Nb2BiN6 (C2/m)

Nb2BiN6 was derived from Nb2BiO6 (C2/m) by replacing O by N.

Method
Our DFT code relaxed the cell in r2SCAN, with our DFT code's soft PAW datasets, plane waves to 500 eV, Gaussian smearing of 0.1 eV. That geometry also served for the hybrid HSE06 (our DFT code). A copy was also relaxed with PBEsol (our DFT code) and the machine-learned potential MACE-MPA-0.

Computing times, on virtual CPUs of a shared AMD EPYC server
Method | k-points | One run
r2SCAN (our DFT code) | 10×10×5 | 91 s on 1 CPU
r2SCAN (GPAW) | 10×10×5 | not given
PBEsol (our DFT code) | 10×10×5 | 64 s on 1 CPU
OFR2 (VASP) | 10×10×5 | not given
r2SCAN (our DFT code, second run) | 10×10×5 | 88 s on 2 CPUs
HSE06 (our DFT code) | 10×10×5 | 61 s on 8 CPUs
MACE-MPA-0 | n/a | under 1 s on 1 CPU
One run is the wall time to compute the 9-atom cell from scratch, at fixed geometry with those k-points, plus any analysis of its bands, orbitals and charges, which differs between methods.

A machine-learned potential finds that this structure, once disturbed, distorts and gains at least 459 meV per atom. HSE06 tends to make a metal's bands too wide and its moments too large, so a GGA is often nearer to measurement. The density of states is a broadened average over interpolated bands, and can be 20% or more from the value at the Fermi level itself.

Properties
Property | Method and value
Formation energy (eV/atom) | r2SCAN gives 0.426, PBEsol gives 0.410, MACE-MPA-0 gives 0.359
Volume per atom (Å³) | r2SCAN gives 13.78, PBEsol gives 13.63, MACE-MPA-0 gives 13.96
Density of states at E_F (states/eV per atom) | r2SCAN gives 0.87, HSE06 gives 0.56, PBEsol gives 0.89
Highest phonon at Γ (cm⁻¹) | PBEsol gives 702, MACE-MPA-0 gives 650

It has no band gap in r2SCAN, and the states at the Fermi level are mainly N p. It has none in HSE06 either. Local-orbital PBEsol in the program SIESTA disagrees on the formation energy, giving 0.174 eV/atom.

Stability
At 0 K, PBEsol finds it unstable against strain. In r2SCAN it is unstable against its elements.

Structure
The crystal is monoclinic (C2/m). Its primitive cell in extended XYZ format, in Å:
9
Lattice="5.4035 -1.8448 0.0398 5.4035 1.8448 0.0398 -3.3558 0 6.1955" pbc="T T T"
N -2.146 0 4.301
N 9.598 0 1.974
N 1.611 0 2.37
N 5.84 0 3.905
N 0.863 0 5.505
N 6.588 0 0.77
Nb -0.268 0 3.722
Nb 7.719 0 2.553
Bi 0 0 0